Monoclinic Ta4Nb2N3 from first principles

The starting structure is that of Ta2N (P-31m), with 1/3 of the Ta replaced by Nb in one ordered arrangement.

Structure relaxed by r2SCAN in the program VASP. Relaxed separately: the machine-learned potential PET-OMat-S.

Computing times, on virtual CPUs of a shared server
Method | k-points | One run
r2SCAN (VASP) | 7×7×7 | not given
r2SCAN (GPAW) | 7×7×7 | 10 min on 8 CPUs
rSCAN (VASP) | 7×7×7 | not given
PET-OMat-S | n/a | under 1 s on 1 CPU
One run is the wall time to compute the 9-atom cell from scratch, at fixed geometry with those k-points, plus any analysis of its bands, orbitals and charges, which differs between methods.

The density of states is a broadened average over interpolated bands, and can be 20% or more from the value at the Fermi level itself. The k-mesh alone can make changes of about 3% in the density of states, so its trend here is hardly resolved.

Method | Formation energy (eV/atom) | Volume per atom (Å³) | Bulk modulus (GPa) | Density of states at E_F (states/eV per atom)
r2SCAN | −1.056 | 13.37 | n/a | 0.34
PET-OMat-S | −0.925 | 13.58 | 271 | n/a

It has no band gap in r2SCAN, and the states at the Fermi level are mainly Ta d and Nb d.

At 0 K, PET-OMat-S finds no imaginary vibration in a supercell of 72 atoms.

data_Ta4Nb2N3
_symmetry_space_group_name_H-M 'Cm'
_symmetry_Int_Tables_number 8
_cell_length_a 5.306
_cell_length_b 9.164
_cell_length_c 4.951
_cell_angle_alpha 90
_cell_angle_beta 90.05
_cell_angle_gamma 90
loop_
_atom_site_label
_atom_site_fract_x
_atom_site_fract_y
_atom_site_fract_z
N1 0.0004 0.3349 0.4985
N2 0.998 0 0.0005
Nb1 0.1664 0.1666 0.7528
Ta1 0.6657 0 0.7545
Ta2 0.3343 0.3331 0.2491
Ta3 0.3341 0 0.2443